Relaxed structures: Al4C3

In Al4C3, one Al atom in 16 (site 2 of 2) was replaced by Mg, Ge or Cd. All runs used one cell of 28 atoms, in which the atoms and the lattice relaxed.

Al4C3 (R-3m), relaxed in PBEsol (GPAW):
{"group": "R-3m", "cell": {"a": 3.345, "c": 25.034}, "sites": [["Al", "6c", 0, 0, 0.1299], ["Al", "6c", 0, 0, 0.2935], ["C", "3a", 0, 0, 0], ["C", "6c", 0, 0, 0.2167]]}

Mg substituting for Al (site 2 of 2) in Al4C3 (R-3m), 1 in 16, relaxed in r2SCAN (VASP):
{"group": "R3m", "cell": {"a": 6.68, "c": 25.172}, "sites": [["Al", "3a", 0, 0, 0.3706], ["Al", "3a", 0, 0, 0.6297], ["Al", "3a", 0, 0, 0.7922], ["Al", "9b", 0.0004, 0.5002, 0.3702], ["Al", "9b", 0.004, 0.502, 0.7949], ["Al", "9b", 0.1669, 0.3338, 0.9647], ["Al", "9b", 0.1702, 0.3403, 0.538], ["C", "3a", 0, 0, 0.2893], ["C", "3a", 0, 0, 0.4999], ["C", "3a", 0, 0, 0.7148], ["C", "9b", 0.0025, 0.5012, 0.7177], ["C", "9b", 0.0117, 0.5059, 0.4972], ["C", "9b", 0.1672, 0.3344, 0.6158], ["Mg", "3a", 0, 0, 0.2078]]}

Mg substituting for Al (site 2 of 2) in Al4C3 (R-3m), 1 in 16, relaxed in PBEsol (GPAW):
{"group": "R3m", "cell": {"a": 6.7, "c": 25.271}, "sites": [["Al", "3a", 0, 0, 0.3709], ["Al", "3a", 0, 0, 0.6294], ["Al", "3a", 0, 0, 0.7921], ["Al", "9b", 0.0003, 0.5002, 0.3704], ["Al", "9b", 0.0042, 0.5021, 0.795], ["Al", "9b", 0.1669, 0.3337, 0.9644], ["Al", "9b", 0.1702, 0.3404, 0.5381], ["C", "3a", 0, 0, 0.2893], ["C", "3a", 0, 0, 0.5], ["C", "3a", 0, 0, 0.7147], ["C", "9b", 0.0024, 0.5012, 0.7177], ["C", "9b", 0.0116, 0.5058, 0.4972], ["C", "9b", 0.1672, 0.3345, 0.6159], ["Mg", "3a", 0, 0, 0.2078]]}

Ge substituting for Al (site 2 of 2) in Al4C3 (R-3m), 1 in 16, relaxed in r2SCAN (VASP):
{"group": "R3m", "cell": {"a": 6.713, "c": 24.869}, "sites": [["Al", "3a", 0, 0, 0.3725], ["Al", "3a", 0, 0, 0.6293], ["Al", "3a", 0, 0, 0.7926], ["Al", "9b", 0.0009, 0.5004, 0.3699], ["Al", "9b", 0.0031, 0.5015, 0.6309], ["Al", "9b", 0.167, 0.3339, 0.1276], ["Al", "9b", 0.1681, 0.3362, 0.5389], ["C", "3a", 0, 0, 0.2836], ["C", "3a", 0, 0, 0.4997], ["C", "3a", 0, 0, 0.7158], ["C", "9b", 0.0003, 0.5001, 0.7167], ["C", "9b", 0.0051, 0.5026, 0.4996], ["C", "9b", 0.1668, 0.3337, 0.6163], ["Ge", "3a", 0, 0, 0.2069]]}

Ge substituting for Al (site 2 of 2) in Al4C3 (R-3m), 1 in 16, relaxed in PBEsol (GPAW):
{"group": "R3m", "cell": {"a": 6.725, "c": 25.001}, "sites": [["Al", "3a", 0, 0, 0.2071], ["Al", "3a", 0, 0, 0.3709], ["Al", "3a", 0, 0, 0.6275], ["Al", "9b", 0.0007, 0.5003, 0.7944], ["Al", "9b", 0.0015, 0.5008, 0.206], ["Al", "9b", 0.1671, 0.3341, 0.9631], ["Al", "9b", 0.168, 0.3361, 0.7028], ["C", "3a", 0, 0, 0.2839], ["C", "3a", 0, 0, 0.5003], ["C", "3a", 0, 0, 0.7164], ["C", "9b", 0.0001, 0.5001, 0.717], ["C", "9b", 0.1668, 0.3335, 0.6168], ["C", "9b", 0.1676, 0.3353, 0.8336], ["Ge", "3a", 0, 0, 0.7932]]}

Cd substituting for Al (site 2 of 2) in Al4C3 (R-3m), 1 in 16, relaxed in r2SCAN (VASP):
{"group": "R3m", "cell": {"a": 6.702, "c": 25.349}, "sites": [["Al", "3a", 0, 0, 0.2093], ["Al", "3a", 0, 0, 0.3706], ["Al", "3a", 0, 0, 0.6279], ["Al", "9b", 0.0106, 0.5053, 0.7958], ["Al", "9b", 0.1672, 0.3343, 0.9625], ["Al", "9b", 0.1676, 0.3353, 0.7007], ["Al", "9b", 0.1682, 0.3364, 0.5386], ["C", "3a", 0, 0, 0.2861], ["C", "3a", 0, 0, 0.5004], ["C", "3a", 0, 0, 0.7071], ["C", "9b", 0.0017, 0.5009, 0.718], ["C", "9b", 0.1684, 0.3368, 0.6154], ["C", "9b", 0.1764, 0.3529, 0.8383], ["Cd", "3a", 0, 0, 0.7905]]}

Cd substituting for Al (site 2 of 2) in Al4C3 (R-3m), 1 in 16, relaxed in PBEsol (GPAW):
{"group": "R3m", "cell": {"a": 6.718, "c": 25.393}, "sites": [["Al", "3a", 0, 0, 0.2092], ["Al", "3a", 0, 0, 0.3709], ["Al", "3a", 0, 0, 0.6277], ["Al", "9b", 0.0103, 0.5052, 0.7956], ["Al", "9b", 0.167, 0.3341, 0.9625], ["Al", "9b", 0.1675, 0.335, 0.7013], ["Al", "9b", 0.1683, 0.3366, 0.5385], ["C", "3a", 0, 0, 0.2861], ["C", "3a", 0, 0, 0.5002], ["C", "3a", 0, 0, 0.7079], ["C", "9b", 0.0016, 0.5008, 0.7178], ["C", "9b", 0.1682, 0.3365, 0.6154], ["C", "9b", 0.1759, 0.3518, 0.8379], ["Cd", "3a", 0, 0, 0.7909]]}
